Relaxed structures: Cs2CaMgBi2

In Cs2CaMgBi2, every Bi atom was replaced by P, As or Sb. Each began in the structure of Cs2CaMgBi2, and the atoms and the lattice relaxed within its symmetry.

Cs2CaMgP2 (P-4m2), relaxed in PBEsol:
{"group": "P-4m2", "cell": {"a": 4.747, "c": 8.139}, "sites": [["Ca", "1a", 0, 0, 0], ["Cs", "2g", 0, 0.5, 0.3644], ["Mg", "1b", 0.5, 0.5, 0], ["P", "2g", 0, 0.5, 0.825]]}

Cs2CaMgAs2 (P-4m2), relaxed in PBEsol:
{"group": "P-4m2", "cell": {"a": 4.853, "c": 8.324}, "sites": [["As", "2g", 0, 0.5, 0.8201], ["Ca", "1a", 0, 0, 0], ["Cs", "2g", 0, 0.5, 0.363], ["Mg", "1b", 0.5, 0.5, 0]]}

Cs2CaMgSb2 (P-4m2), held on the lattice of Cs2CaMgBi2, relaxed in r2SCAN:
{"group": "P-4m2", "cell": {"a": 5.263, "c": 9.099}, "sites": [["Ca", "1a", 0, 0, 0], ["Cs", "2g", 0, 0.5, 0.354], ["Mg", "1b", 0.5, 0.5, 0], ["Sb", "2g", 0, 0.5, 0.8203]]}

Cs2CaMgSb2 (P-4m2), held on the lattice of Cs2CaMgBi2, relaxed in PBEsol:
{"group": "P-4m2", "cell": {"a": 5.202, "c": 8.941}, "sites": [["Ca", "1a", 0, 0, 0], ["Cs", "2g", 0, 0.5, 0.3523], ["Mg", "1b", 0.5, 0.5, 0], ["Sb", "2g", 0, 0.5, 0.8166]]}
